Relaxed structures: TiO2

Biaxial strain was applied to TiO2 in the (100) plane. Positive strain is tensile. The atoms and the rest of the lattice relaxed, so that the only stress is the imposed one.

TiO2 (Pbca), -1.5% biaxial strain in the (100) plane, relaxed in PBE:
{"group": "Pbca", "cell": {"a": 5.249, "b": 9.12, "c": 5.422}, "sites": [["O", "8c", 0.0357, 0.7283, 0.8958], ["O", "8c", 0.1807, 0.5089, 0.6498], ["Ti", "8c", 0.1403, 0.1291, 0.9002]]}

TiO2 (Pbca), +1.5% biaxial strain in the (100) plane, relaxed in PBE:
{"group": "Pbca", "cell": {"a": 5.096, "b": 9.398, "c": 5.587}, "sites": [["O", "8c", 0.0371, 0.7311, 0.8884], ["O", "8c", 0.1844, 0.511, 0.6471], ["Ti", "8c", 0.1344, 0.129, 0.9157]]}

TiO2 (Pbca), +3% biaxial strain in the (100) plane, relaxed in PBE:
{"group": "Pbca", "cell": {"a": 5.026, "b": 9.537, "c": 5.67}, "sites": [["O", "8c", 0.0394, 0.7323, 0.8856], ["O", "8c", 0.1852, 0.5113, 0.646], ["Ti", "8c", 0.1297, 0.1292, 0.9234]]}

TiO2 (Pbca), +3% biaxial strain in the (100) plane, other dimensions held, relaxed in PBE:
{"group": "Pbca", "cell": {"a": 5.169, "b": 9.537, "c": 5.67}, "sites": [["O", "8c", 0.0421, 0.7311, 0.8907], ["O", "8c", 0.1793, 0.511, 0.6462], ["Ti", "8c", 0.1267, 0.1298, 0.9231]]}
